Relaxed structures: RuIr3O8

In RuIr3O8, every Ir atom was replaced by Si or Ge. Each began in the structure of RuIr3O8, and the atoms and the lattice relaxed within its symmetry.

RuSi3O8 (Immm), spin-polarized, relaxed in r2SCAN (VASP):
{"group": "Immm", "cell": {"a": 5.603, "b": 5.976, "c": 6.112}, "sites": [["O", "4i", 0, 0, 0.1886], ["O", "4j", 0, 0.5, 0.3155], ["O", "8n", 0.2266, 0.2019, 0.5], ["Ru", "2d", 0, 0.5, 0], ["Si", "2c", 0, 0, 0.5], ["Si", "4e", 0.2496, 0, 0]]}

RuGe3O8 (Immm), spin-polarized, relaxed in PBEsol (Quantum ESPRESSO):
{"group": "Immm", "cell": {"a": 5.918, "b": 6.256, "c": 6.31}, "sites": [["Ge", "2c", 0, 0, 0.5], ["Ge", "4e", 0.2483, 0, 0], ["O", "4i", 0, 0, 0.1918], ["O", "4j", 0, 0.5, 0.3087], ["O", "8n", 0.2413, 0.1962, 0.5], ["Ru", "2d", 0, 0.5, 0]]}

RuGe3O8 (Immm), held on the lattice of RuIr3O8, spin-polarized, relaxed in r2SCAN (VASP):
{"group": "Immm", "cell": {"a": 6.324, "b": 6.364, "c": 6.367}, "sites": [["Ge", "2d", 0, 0.5, 0], ["Ge", "4e", 0.2484, 0, 0], ["O", "4g", 0, 0.1917, 0], ["O", "4h", 0, 0.3106, 0.5], ["O", "8m", 0.2423, 0.5, 0.195], ["Ru", "2c", 0, 0, 0.5]]}

RuGe3O8 (Immm), held on the lattice of RuIr3O8, spin-polarized, relaxed in PBEsol (Quantum ESPRESSO):
{"group": "Immm", "cell": {"a": 6.284, "b": 6.327, "c": 6.33}, "sites": [["Ge", "2c", 0, 0, 0.5], ["Ge", "4e", 0.2481, 0, 0], ["O", "4i", 0, 0, 0.1919], ["O", "4j", 0, 0.5, 0.3097], ["O", "8n", 0.2448, 0.1939, 0.5], ["Ru", "2d", 0, 0.5, 0]]}
